Relaxed structures: GdScO3

A uniaxial stress strained GdScO3 along [010]. Positive strain is tensile. The atoms and the rest of the lattice relaxed, so that the only stress is the imposed one.

GdScO3 (Pnma), -0.8% uniaxial strain along [010], spin-polarized, relaxed in PBEsol (VASP):
{"group": "Pnma", "cell": {"a": 5.739, "b": 7.846, "c": 5.464}, "sites": [["Gd", "4c", 0.0619, 0.75, 0.9821], ["O", "4c", 0.0519, 0.25, 0.6245], ["O", "8d", 0.1949, 0.0643, 0.1926], ["Sc", "4b", 0, 0, 0.5]]}

GdScO3 (Pnma), +0.8% uniaxial strain along [010], spin-polarized, relaxed in PBEsol (VASP):
{"group": "Pnma", "cell": {"a": 5.714, "b": 7.972, "c": 5.441}, "sites": [["Gd", "4c", 0.061, 0.75, 0.9797], ["O", "4c", 0.0512, 0.25, 0.6238], ["O", "8d", 0.1965, 0.0659, 0.1939], ["Sc", "4b", 0, 0, 0.5]]}

GdScO3 (Pnma), +1.6% uniaxial strain along [010], spin-polarized, relaxed in PBEsol (VASP):
{"group": "Pnma", "cell": {"a": 5.702, "b": 8.035, "c": 5.429}, "sites": [["Gd", "4c", 0.0606, 0.75, 0.9785], ["O", "4c", 0.051, 0.25, 0.6237], ["O", "8d", 0.1974, 0.0668, 0.1947], ["Sc", "4b", 0, 0, 0.5]]}

GdScO3 (Pnma), +1.6% uniaxial strain along [010], other dimensions held, spin-polarized, relaxed in PBEsol (VASP):
{"group": "Pnma", "cell": {"a": 5.726, "b": 8.035, "c": 5.453}, "sites": [["Gd", "4c", 0.0604, 0.75, 0.9788], ["O", "4c", 0.0518, 0.25, 0.6242], ["O", "8d", 0.1974, 0.0668, 0.195], ["Sc", "4b", 0, 0, 0.5]]}
